Ta2W2Ru (I4/mmm)

The starting structure is a calculated one from the Alexandria database (agm005925301).

How was it computed?
r2SCAN: meta-GGA DFT (our DFT code), gave the structure
HSE06: hybrid DFT (our DFT code), relaxed for itself

Computing times, on virtual CPUs of a shared AMD EPYC server
Method | k-points | One run
r2SCAN (our DFT code) | 12×12×12 | 52 s on 1 CPU
r2SCAN (VASP) | 12×12×12 | not given
r2SCAN+SOC (our DFT code) | 12×12×12 | 92 s on 2 CPUs
TM (VASP) | 12×12×12 | not given
HSE06 (our DFT code) | 10×10×10 | 34 s on 8 CPUs
One run is the wall time to compute the 5-atom cell from scratch, at fixed geometry with those k-points, plus any analysis of its bands, orbitals and charges, which differs between methods.

The plasma energy is the unscreened one, from the bands' slopes on the Fermi surface, which was sampled on a fine grid of its own, and not on the k-mesh. It is not the plasmon's energy, which is shifted by transitions between bands. Among metals that have been measured, Drude fits to optical data mostly come within 10% of such values for simple and noble metals. They are up to about 40% lower for transition metals and their compounds, and lower still for strongly correlated ones. The mean over directions is a root mean square. Spin-orbit coupling can matter with Ta and W: in tests on metals with 5d elements, it lowered the plasma energy by 5% typically and 17% at most. The product ρλ of resistivity and mean free path follows from the Fermi surface alone, which was sampled on a fine grid of its own, and not on the k-mesh. It assumes one mean free path λ for all electrons, and gives neither ρ nor λ by itself. The smaller it is, the less resistivity a thin film's or wire's surfaces add. As a guide to real films it is rough: among metals that have been measured, fits to resistivity against thickness match it for some, and are larger for most, at times tenfold. The mean over directions is a harmonic one, and can be far from the value in any one direction: here the values in the basal plane and along c differ by a factor of up to 1.5. Spin-orbit coupling can matter with Ta and W: in tests on W and Pt, it raised ρλ by 10 to 25%. HSE06 tends to make a metal's bands too wide and its moments too large, so a GGA is often nearer to measurement.

What does the calculation predict?
Property | Method and value
Formation energy (eV/atom) | r2SCAN gives −0.237, HSE06 gives −0.303
Volume per atom (Å³) | r2SCAN gives 16.21, HSE06 gives 16.13
Drude plasma energy (mean over directions), in eV | r2SCAN gives 4.75
Resistivity times mean free path, ρλ (mean over directions), in 10⁻¹⁶ Ω m² | r2SCAN gives 11.98

It has no band gap in r2SCAN, and the states at the Fermi level are mainly Ta d, Ru d and W d. It has none in HSE06 either.

What is known of its stability?
At 0 K, PBEsol in our DFT code finds no imaginary vibration in a supercell of 320 atoms.

Where are the atoms?
{"space_group": "I4/mmm (No. 139)", "abc_angstrom": [3.185, 3.185, 15.982], "angles": [90, 90, 90], "sites": [["Ru", "2a", 0, 0, 0], ["Ta", "4e", 0, 0, 0.401], ["W", "4e", 0, 0, 0.2018]]}